Relaxed structures: Y2CoWO6

In Y2CoWO6, the spins of the Co atoms were started parallel, alternating in sign from one plane of Co to the next, or absent. Indices refer to the conventional cell of the ordered crystal (R-3). On the hexagonal axes of the simpler crystal in which W and Co aren't told apart, (0001) is of the type {0001} and (10-10) is of the type {10-10}. The atoms, the lattice and the sizes of the moments relaxed in each state.

Y2CoWO6 (R-3), spins ferromagnetic, relaxed in r2SCAN:
{"group": "R-3", "cell": {"a": 5.684, "c": 12.432}, "sites": [["Co", "3a", 0, 0, 0], ["O", "18f", 0.0115, 0.6152, 0.2476], ["W", "3b", 0, 0, 0.5], ["Y", "6c", 0, 0, 0.2426]]}

Y2CoWO6 (R-3), spins ferromagnetic, relaxed in PBEsol:
{"group": "R-3", "cell": {"a": 5.65, "c": 12.258}, "sites": [["Co", "3a", 0, 0, 0], ["O", "18f", 0.0067, 0.6112, 0.248], ["W", "3b", 0, 0, 0.5], ["Y", "6c", 0, 0, 0.2419]]}

Y2CoWO6 (R-3), spins ferromagnetic, relaxed in r2SCAN+rVV10:
{"group": "R-3", "cell": {"a": 5.673, "c": 12.349}, "sites": [["Co", "3a", 0, 0, 0], ["O", "18f", 0.011, 0.6145, 0.248], ["W", "3b", 0, 0, 0.5], ["Y", "6c", 0, 0, 0.243]]}

Y2CoWO6 (R-3), spins alternating (0001) planes, relaxed in r2SCAN:
{"group": "R-3", "cell": {"a": 5.662, "c": 25.214}, "sites": [["Co", "3a", 0, 0, 0], ["Co", "3b", 0, 0, 0.5], ["O", "18f", 0.0005, 0.6112, 0.6216], ["O", "18f", 0.0184, 0.4031, 0.8754], ["W", "6c", 0, 0, 0.2546], ["Y", "6c", 0, 0, 0.1272], ["Y", "6c", 0, 0, 0.3888]]}

Y2CoWO6 (R-3), spins alternating (0001) planes, relaxed in PBEsol:
{"group": "R-3", "cell": {"a": 5.618, "c": 24.921}, "sites": [["Co", "3a", 0, 0, 0], ["Co", "3b", 0, 0, 0.5], ["O", "18f", 0.0083, 0.3952, 0.6215], ["O", "18f", 0.0169, 0.6118, 0.8749], ["W", "6c", 0, 0, 0.2555], ["Y", "6c", 0, 0, 0.1269], ["Y", "6c", 0, 0, 0.3899]]}

Y2CoWO6 (started in R-3), spins alternating (10-11) planes, relaxed in r2SCAN (doubtful: the cells may differ in a second way, such as a distortion that only some of them made, so their differences needn't come from the stated change):
{"group": "P-1", "cell": {"a": 5.325, "b": 5.434, "c": 9.548, "alpha": 103.74, "beta": 93.19, "gamma": 116.62}, "sites": [["Co", "1a", 0, 0, 0], ["Co", "1f", 0.5, 0, 0.5], ["O", "2i", 0.1807, 0.7832, 0.3066], ["O", "2i", 0.2023, 0.3451, 0.9196], ["O", "2i", 0.246, 0.8287, 0.8813], ["O", "2i", 0.252, 0.1443, 0.6202], ["O", "2i", 0.3245, 0.633, 0.5725], ["O", "2i", 0.3468, 0.3238, 0.1887], ["W", "2i", 0.2307, 0.486, 0.7435], ["Y", "2i", 0.1607, 0.23, 0.3811], ["Y", "2i", 0.3949, 0.7373, 0.1118]]}

Y2CoWO6 (started in R-3), spins alternating (10-11) planes, relaxed in PBEsol (doubtful: the cells may differ in a second way, such as a distortion that only some of them made, so their differences needn't come from the stated change):
{"group": "P-1", "cell": {"a": 5.255, "b": 5.394, "c": 9.459, "alpha": 104.03, "beta": 93.19, "gamma": 116.3}, "sites": [["Co", "1a", 0, 0, 0], ["Co", "1f", 0.5, 0, 0.5], ["O", "2i", 0.1865, 0.7875, 0.3092], ["O", "2i", 0.1978, 0.3413, 0.9193], ["O", "2i", 0.2392, 0.8305, 0.8818], ["O", "2i", 0.2562, 0.145, 0.6198], ["O", "2i", 0.3262, 0.6379, 0.5712], ["O", "2i", 0.3437, 0.3194, 0.1851], ["W", "2i", 0.2301, 0.4873, 0.7428], ["Y", "2i", 0.159, 0.2288, 0.3803], ["Y", "2i", 0.3936, 0.7379, 0.1115]]}

Y2CoWO6 (R-3), no spin, relaxed in r2SCAN (doubtful):
{"group": "R-3", "cell": {"a": 5.635, "c": 12.151}, "sites": [["Co", "3a", 0, 0, 0], ["O", "18f", 0.0162, 0.4062, 0.7563], ["W", "3b", 0, 0, 0.5], ["Y", "6c", 0, 0, 0.2424]]}

Y2CoWO6 (R-3), no spin, relaxed in PBEsol:
{"group": "R-3", "cell": {"a": 5.581, "c": 12.359}, "sites": [["Co", "3a", 0, 0, 0], ["O", "18f", 0.0033, 0.3968, 0.7521], ["W", "3b", 0, 0, 0.5], ["Y", "6c", 0, 0, 0.2357]]}

Y2CoWO6 (R-3), no spin, relaxed in r2SCAN+rVV10:
{"group": "R-3", "cell": {"a": 5.625, "c": 12.071}, "sites": [["Co", "3a", 0, 0, 0], ["O", "18f", 0.0165, 0.4066, 0.756], ["W", "3b", 0, 0, 0.5], ["Y", "6c", 0, 0, 0.2433]]}
